Sb2RuFeO6 (P4/mmm)

This crystal was derived from Bi2RuFeO6 (P2/m; itself made from BiFeO3 by substitution) by replacing Bi by Sb.

Method
We optimised the atoms and lattice with plane-wave r2SCAN in VASP, keeping the symmetry. For comparison we relaxed it with PBEsol (VASP).

Computing times, on virtual CPUs of a shared Intel Xeon server
Method | k-points | One run
r2SCAN (VASP) | 9×6×6 | not given
r2SCAN (GPAW) | 9×6×6 | 6.3 min on 8 CPUs
PBEsol (VASP) | 9×6×6 | not given
mBEEF (VASP) | 9×6×6 | not given
MS2 (VASP) | 9×6×6 | not given
One run is the wall time to compute the 10-atom cell from scratch, at fixed geometry with those k-points, plus any analysis of its bands, orbitals and charges, which differs between methods.

A machine-learned potential finds that this structure, once disturbed, distorts and gains at least 366 meV per atom. r2SCAN tends to overstate a metal's moments. r2SCAN often misses the gap of magnetic compounds like this one. The density of states is a broadened average over interpolated bands, and can be 20% or more from the value at the Fermi level itself. Bulk Sb2RuFeO6 was computed with parallel spins. At its relaxed geometry under PBEsol, one antiparallel start ends about 320 meV per magnetic atom higher, and no other order was tried. That test may not hold for r2SCAN, which finds much larger moments. A review of the runs doubts the spin moment per atom and density of states from MS2 (VASP), as the run may have ended in a false, metastable or unconverged electronic or spin state.

Structure
data_Sb2RuFeO6
_symmetry_space_group_name_H-M 'P4/mmm'
_symmetry_Int_Tables_number 123
_cell_length_a 5.551
_cell_length_b 5.551
_cell_length_c 3.876
_cell_angle_alpha 90
_cell_angle_beta 90
_cell_angle_gamma 90
loop_
_atom_site_label
_atom_site_fract_x
_atom_site_fract_y
_atom_site_fract_z
O1 0 0 0
O2 0.2485 0.2485 0.5
O3 0.5 0.5 0
Fe1 0.5 0.5 0.5
Ru1 0 0 0.5
Sb1 0 0.5 0

Stability
At 0 K, the machine-learned potential MACE-MPA-0 finds it unstable, with imaginary vibration at the zone centre (down to 317i cm⁻¹).

Properties
Method | Formation energy (eV/atom) | Spin moment per atom (μB) | Volume per atom (Å³) | Density of states at E_F (states/eV per atom)
r2SCAN | −0.867 | 0.63 | 11.95 | 0.28
PBEsol | −0.830 | 0.54 | 11.59 | 0.51

It has no band gap in r2SCAN, and the states at the Fermi level are mainly Ru d and Sb p. MS2 in the program VASP disagrees on the spin moment per atom, giving 0.22 μB. The hybrid HSE06 in the program VASP has no result, as it failed a test of convergence. PBEsol+DMFT in the program w2dynamics has no result, as it moved more charge than its fixed density allows.